Relaxed structures: ZrTa3C4

One point defect at a time was put into ZrTa3C4: Ta vacancy (site 1 of 2); Ta vacancy (site 2 of 2). The perfect cell has 32 atoms. Its lattice was held, and the atoms relaxed.

ZrTa3C4 (Pmmm), relaxed in r2SCAN:
{"group": "Pmmm", "cell": {"a": 3.188, "b": 4.522, "c": 6.393}, "sites": [["C", "1b", 0.5, 0, 0], ["C", "1d", 0.5, 0, 0.5], ["C", "2r", 0, 0.5, 0.2412], ["Ta", "1f", 0.5, 0.5, 0], ["Ta", "2q", 0, 0, 0.2451], ["Zr", "1h", 0.5, 0.5, 0.5]]}

ZrTa3C4 (Pmmm), relaxed in PBEsol:
{"group": "Pmmm", "cell": {"a": 3.17, "b": 4.495, "c": 6.355}, "sites": [["C", "1b", 0.5, 0, 0], ["C", "1d", 0.5, 0, 0.5], ["C", "2r", 0, 0.5, 0.2415], ["Ta", "1f", 0.5, 0.5, 0], ["Ta", "2q", 0, 0, 0.2462], ["Zr", "1h", 0.5, 0.5, 0.5]]}

ZrTa3C4 (Pmmm), relaxed in r2SCAN+SOC:
{"group": "Pmmm", "cell": {"a": 3.187, "b": 4.521, "c": 6.391}, "sites": [["C", "1b", 0.5, 0, 0], ["C", "1d", 0.5, 0, 0.5], ["C", "2r", 0, 0.5, 0.2412], ["Ta", "1f", 0.5, 0.5, 0], ["Ta", "2q", 0, 0, 0.2448], ["Zr", "1h", 0.5, 0.5, 0.5]]}

A neutral Ta vacancy (site 1 of 2) in ZrTa3C4 (Pmmm), 32-atom cell, relaxed in r2SCAN:
{"group": "Fmm2", "cell": {"a": 9.044, "b": 12.754, "c": 12.786}, "sites": [["C", "8b", 0.25, 0.25, 0.1206], ["C", "8b", 0.25, 0.25, 0.3795], ["C", "8c", 0, 0.1255, 0.4995], ["C", "8c", 0, 0.1255, 0.7503], ["C", "8c", 0, 0.1273, 0.9981], ["C", "8c", 0, 0.13, 0.256], ["C", "8d", 0.2386, 0, 0.618], ["C", "8d", 0.2492, 0, 0.3794], ["Ta", "4a", 0, 0, 0.3733], ["Ta", "4a", 0, 0, 0.6229], ["Ta", "4a", 0, 0, 0.8806], ["Ta", "8c", 0, 0.2463, 0.124], ["Ta", "8c", 0, 0.2488, 0.3753], ["Ta", "16e", 0.2442, 0.1228, 0.0014], ["Zr", "16e", 0.2477, 0.1235, 0.2481]]}

A neutral Ta vacancy (site 1 of 2) in ZrTa3C4 (Pmmm), 32-atom cell, relaxed in PBEsol:
{"group": "Fmm2", "cell": {"a": 8.99, "b": 12.68, "c": 12.709}, "sites": [["C", "8b", 0.25, 0.25, 0.1207], ["C", "8b", 0.25, 0.25, 0.3792], ["C", "8c", 0, 0.1254, 0.7503], ["C", "8c", 0, 0.1254, 0.4996], ["C", "8c", 0, 0.1267, 0.9986], ["C", "8c", 0, 0.1293, 0.2552], ["C", "8d", 0.24, 0, 0.6184], ["C", "8d", 0.2493, 0, 0.3791], ["Ta", "4a", 0, 0, 0.3731], ["Ta", "4a", 0, 0, 0.6234], ["Ta", "4a", 0, 0, 0.8798], ["Ta", "8c", 0, 0.2465, 0.1244], ["Ta", "8c", 0, 0.2492, 0.3755], ["Ta", "16e", 0.2455, 0.1232, 0.0012], ["Zr", "16e", 0.2478, 0.1237, 0.2483]]}

A neutral Ta vacancy (site 1 of 2) in ZrTa3C4 (Pmmm), 32-atom cell, relaxed in r2SCAN+SOC:
{"group": "Fmm2", "cell": {"a": 9.042, "b": 12.75, "c": 12.782}, "sites": [["C", "8b", 0.25, 0.25, 0.1205], ["C", "8b", 0.25, 0.25, 0.3796], ["C", "8c", 0, 0.1255, 0.7503], ["C", "8c", 0, 0.1255, 0.4995], ["C", "8c", 0, 0.1273, 0.9981], ["C", "8c", 0, 0.13, 0.2561], ["C", "8d", 0.2386, 0, 0.618], ["C", "8d", 0.2491, 0, 0.3794], ["Ta", "4a", 0, 0, 0.3734], ["Ta", "4a", 0, 0, 0.6229], ["Ta", "4a", 0, 0, 0.8806], ["Ta", "8c", 0, 0.2463, 0.124], ["Ta", "8c", 0, 0.2488, 0.3752], ["Ta", "16e", 0.2439, 0.1228, 0.0014], ["Zr", "16e", 0.2477, 0.1235, 0.2481]]}

A neutral Ta vacancy (site 2 of 2) in ZrTa3C4 (Pmmm), 32-atom cell, relaxed in r2SCAN:
{"group": "Fmmm", "cell": {"a": 9.044, "b": 12.754, "c": 12.786}, "sites": [["C", "8d", 0.25, 0, 0.25], ["C", "8e", 0.25, 0.25, 0], ["C", "8f", 0.25, 0.25, 0.25], ["C", "8g", 0.245, 0, 0.5], ["C", "16m", 0, 0.124, 0.3801], ["C", "16m", 0, 0.1289, 0.1227], ["Ta", "4b", 0, 0, 0.5], ["Ta", "8h", 0, 0.2456, 0], ["Ta", "32p", 0.2457, 0.1232, 0.1222], ["Zr", "8c", 0, 0.25, 0.25], ["Zr", "8i", 0, 0, 0.2467]]}

A neutral Ta vacancy (site 2 of 2) in ZrTa3C4 (Pmmm), 32-atom cell, relaxed in PBEsol:
{"group": "Fmmm", "cell": {"a": 8.99, "b": 12.68, "c": 12.709}, "sites": [["C", "8d", 0.25, 0, 0.25], ["C", "8e", 0.25, 0.25, 0], ["C", "8f", 0.25, 0.25, 0.25], ["C", "8g", 0.2461, 0, 0.5], ["C", "16m", 0, 0.1242, 0.3798], ["C", "16m", 0, 0.1282, 0.1223], ["Ta", "4b", 0, 0, 0.5], ["Ta", "8h", 0, 0.2464, 0], ["Ta", "32p", 0.2463, 0.1234, 0.1226], ["Zr", "8c", 0, 0.25, 0.25], ["Zr", "8i", 0, 0, 0.2471]]}

A neutral Ta vacancy (site 2 of 2) in ZrTa3C4 (Pmmm), 32-atom cell, relaxed in r2SCAN+SOC:
{"group": "Fmmm", "cell": {"a": 9.042, "b": 12.75, "c": 12.782}, "sites": [["C", "8d", 0.25, 0, 0.25], ["C", "8e", 0.25, 0.25, 0], ["C", "8f", 0.25, 0.25, 0.25], ["C", "8g", 0.245, 0, 0.5], ["C", "16m", 0, 0.124, 0.3802], ["C", "16m", 0, 0.1289, 0.1227], ["Ta", "4b", 0, 0, 0.5], ["Ta", "8h", 0, 0.2455, 0], ["Ta", "32p", 0.2458, 0.1232, 0.1222], ["Zr", "8c", 0, 0.25, 0.25], ["Zr", "8i", 0, 0, 0.2466]]}
